Relaxed structures: SbInS3

In SbInS3, every S atom was replaced by Se or Te. Each began in the structure of SbInS3, and the atoms and the lattice relaxed within its symmetry.

SbInS3 (P21/m), relaxed in LDA (CP2K):
{"group": "P2_1/m", "cell": {"a": 6.485, "b": 3.813, "c": 9.373, "beta": 92.65}, "sites": [["In", "2e", 0.2591, 0.25, 0.0108], ["S", "2e", 0.0755, 0.75, 0.8464], ["S", "2e", 0.2454, 0.25, 0.5176], ["S", "2e", 0.4314, 0.75, 0.1569], ["Sb", "2e", 0.0988, 0.75, 0.349]]}

SbInSe3 (P21/m), relaxed in PBEsol (our DFT code) (doubtful):
{"group": "P2_1/m", "cell": {"a": 6.83, "b": 3.987, "c": 9.789, "beta": 90.89}, "sites": [["In", "2e", 0.2567, 0.25, 0.0173], ["Sb", "2e", 0.0881, 0.75, 0.3457], ["Se", "2e", 0.0875, 0.75, 0.8436], ["Se", "2e", 0.2502, 0.25, 0.5065], ["Se", "2e", 0.4297, 0.75, 0.1622]]}

SbInSe3 (P21/m), relaxed in r2SCAN-L (VASP):
{"group": "P2_1/m", "cell": {"a": 6.923, "b": 4.024, "c": 9.976, "beta": 90.82}, "sites": [["In", "2e", 0.2577, 0.25, 0.0157], ["Sb", "2e", 0.0867, 0.75, 0.3468], ["Se", "2e", 0.0837, 0.75, 0.8458], ["Se", "2e", 0.2451, 0.25, 0.5059], ["Se", "2e", 0.4281, 0.75, 0.1585]]}

SbInSe3 (P21/m), relaxed in LDA (CP2K):
{"group": "P2_1/m", "cell": {"a": 6.745, "b": 3.969, "c": 9.713, "beta": 91.75}, "sites": [["In", "2e", 0.2581, 0.25, 0.0194], ["Sb", "2e", 0.0917, 0.75, 0.3468], ["Se", "2e", 0.0858, 0.75, 0.8438], ["Se", "2e", 0.2536, 0.25, 0.5125], ["Se", "2e", 0.4355, 0.75, 0.1643]]}

SbInTe3 (P21/m), relaxed in PBEsol (our DFT code):
{"group": "P2_1/m", "cell": {"a": 7.192, "b": 4.27, "c": 10.292, "beta": 90.72}, "sites": [["In", "2e", 0.2547, 0.25, 0.0302], ["Sb", "2e", 0.0842, 0.75, 0.3448], ["Te", "2e", 0.1011, 0.75, 0.8384], ["Te", "2e", 0.2622, 0.25, 0.5043], ["Te", "2e", 0.4396, 0.75, 0.1732]]}

SbInTe3 (P21/m), relaxed in LDA (CP2K):
{"group": "P2_1/m", "cell": {"a": 7.145, "b": 4.249, "c": 10.272, "beta": 91.23}, "sites": [["In", "2e", 0.2553, 0.25, 0.0303], ["Sb", "2e", 0.0864, 0.75, 0.3457], ["Te", "2e", 0.0993, 0.75, 0.8394], ["Te", "2e", 0.2657, 0.25, 0.5078], ["Te", "2e", 0.4414, 0.75, 0.1736]]}

SbInSe3 (P21/m), held on the lattice of SbInS3, relaxed in PBEsol (our DFT code) (doubtful):
{"group": "P2_1/m", "cell": {"a": 6.596, "b": 3.823, "c": 9.58, "beta": 90.96}, "sites": [["In", "2e", 0.2536, 0.75, 0.9751], ["Sb", "2e", 0.0891, 0.25, 0.6538], ["Se", "2e", 0.1042, 0.25, 0.1616], ["Se", "2e", 0.2696, 0.75, 0.4956], ["Se", "2e", 0.4393, 0.25, 0.8288]]}

SbInSe3 (P21/m), held on the lattice of SbInS3, relaxed in LDA (CP2K):
{"group": "P2_1/m", "cell": {"a": 6.484, "b": 3.813, "c": 9.374, "beta": 92.59}, "sites": [["In", "2e", 0.2557, 0.25, 0.0268], ["Sb", "2e", 0.1006, 0.75, 0.3498], ["Se", "2e", 0.0984, 0.75, 0.8391], ["Se", "2e", 0.2729, 0.25, 0.5214], ["Se", "2e", 0.4489, 0.75, 0.1764]]}
